Computed properties of Ta3V2N5 (P-6m2)

Ta3V2N5 was modelled from Ta3Nb2N5 (P-6m2; itself made from TaN by substitution) by replacing Nb by V.

Method
The geometry is from PBEsol (our DFT code, 420 eV cutoff) under symmetry constraints. Single-point runs followed with the hybrid HSE06 (our DFT code). Values from the machine-learned potential SevenNet-0 follow a separate relaxation.

Computing times, on virtual CPUs of a shared Intel Xeon server
Method | k-points | One run
PBEsol (our DFT code) | 13×13×3 | 60 s on 1 CPU
r2SCAN (our DFT code) | 13×13×3 | 81 s on 1 CPU
OFR2 (VASP) | 13×13×3 | not given
HSE06 (our DFT code) | 12×12×3 | 73 s on 6 CPUs
SevenNet-0 | n/a | under 1 s on 1 CPU
PBEsol+DMFT (w2dynamics) | 18×18×4 | not given
One run is the wall time to compute the 10-atom cell from scratch, at fixed geometry with those k-points, plus any analysis of its bands, orbitals and charges, which differs between methods. DMFT's k-points and times are for primitive cells, which can have fewer atoms, and one run covers its bands and all the iterations of its loop.

HSE06 tends to make a metal's bands too wide and its moments too large, so a GGA is often nearer to measurement. The density of states is a broadened average over interpolated bands, and can be 20% or more from the value at the Fermi level itself.

Structure
data_Ta3V2N5
_symmetry_space_group_name_H-M 'P-6m2'
_symmetry_Int_Tables_number 187
_cell_length_a 2.857
_cell_length_b 2.857
_cell_length_c 13.858
_cell_angle_alpha 90
_cell_angle_beta 90
_cell_angle_gamma 120
loop_
_atom_site_label
_atom_site_fract_x
_atom_site_fract_y
_atom_site_fract_z
N1 0.6667 0.3333 0.3129
N2 0.6667 0.3333 0.1043
N3 0.6667 0.3333 0.5
V1 0 0 0.407
Ta1 0 0 0.2092
Ta2 0 0 0

Stability
At 0 K, PBEsol finds no imaginary vibration in a supercell of 500 atoms.

Properties
Property | Method and value
Formation energy (eV/atom) | PBEsol gives −1.292, SevenNet-0 gives −0.961
Volume per atom (Å³) | PBEsol gives 9.80, SevenNet-0 gives 10.20
Bulk modulus (GPa) | PBEsol gives 353, SevenNet-0 gives 281
Density of states at E_F (states/eV per atom) | PBEsol gives 0.12, HSE06 gives 0.05
Shear modulus (GPa) | PBEsol gives 254, SevenNet-0 gives 75
Debye temperature from elasticity (K) | PBEsol gives 704, SevenNet-0 gives 393
Highest phonon at Γ (cm⁻¹) | PBEsol gives 656, SevenNet-0 gives 567

It has no band gap in PBEsol, and the states at the Fermi level are mainly V d and Ta d. It has none in HSE06 either. Dynamical mean-field theory (PBEsol+DMFT in w2dynamics; U = 5.8 eV and J = 0.64 eV on V d; a static U of 6 eV on N p) describes the paramagnet at 600 K. Such results depend on U and J, and some true Mott insulators stay metals. The paramagnet is a Fermi liquid. It has a mass enhancement of 1.2 and no large unscreened d moment.